TiTcPdAl (F-43m)

TiTcPdAl was built from TiTcPtAl (F-43m) by replacing Pt by Pd.

We optimised the atoms and lattice with plane-wave r2SCAN in VASP, keeping the symmetry. We then ran RPA@r2SCAN (VASP) on the result. For comparison we relaxed it with PBEsol (VASP) and the machine-learned potential PET-OMat-S.

Computing times, on virtual CPUs of a shared Intel Xeon server
Method | k-points | One run
r2SCAN (VASP) | 11×11×11 | 2.8 min on 1 CPU
PBEsol (VASP) | 11×11×11 | 28 s on 1 CPU
MS2 (VASP) | 11×11×11 | 2.7 min on 2 CPUs
mTASK (VASP) | 11×11×11 | 18 min on 1 CPU
HSE06 (VASP) | 10×10×10 | 7.4 min on 16 CPUs
sX-LDA (VASP) | 6×6×6 | 9.8 min on 16 CPUs
RPA@r2SCAN (VASP) | n/a | 48 min on 8 CPUs
PET-OMat-S | n/a | under 1 s on 1 CPU
One run is the wall time to compute the 4-atom cell from scratch, at fixed geometry with those k-points, plus any analysis of its bands, orbitals and charges, which differs between methods. HSE06 (VASP) takes its exact exchange from every second k-point along each axis. The RPA's time for a cell covers about twenty starts of its program, on the primitive cell and several k-meshes, which count as one run.

The RPA's numerical error is about 5 meV per atom in a crystal with a clear gap and 15 in one without, or at times three times that, so it doesn't resolve smaller differences. The density of states is a broadened average over interpolated bands, and can be 20% or more from the value at the Fermi level itself.

The crystal is cubic (F-43m). Its primitive cell in extended XYZ format, in Å:
4
Lattice="0 3.0672 3.0672 3.0672 0 3.0672 3.0672 3.0672 0" pbc="T T T"
Al 3.067 3.067 3.067
Ti 0 0 0
Tc 4.601 4.601 4.601
Pd 1.534 1.534 1.534

At 0 K, PBEsol finds no imaginary vibration at the zone centre.

Property | r2SCAN | PBEsol | RPA@r2SCAN | PET-OMat-S
Formation energy (eV/atom) | −0.726 | −0.662 | −0.681 | −0.649
Volume per atom (Å³) | 14.43 | 14.18 | n/a | 14.65
Bulk modulus (GPa) | 200 | 202 | n/a | 180
Density of states at E_F (states/eV per atom) | 0.10 | 0.11 | n/a | n/a
Shear modulus (GPa) | 108 | 102 | n/a | 89
Debye temperature from elasticity (K) | 498 | 484 | n/a | 455
Highest phonon at Γ (cm⁻¹) | n/a | 308 | n/a | 296

It has no band gap in r2SCAN. Local-orbital vdW-DF2 in the program SIESTA disagrees on the volume per atom, giving 15.76 Å³.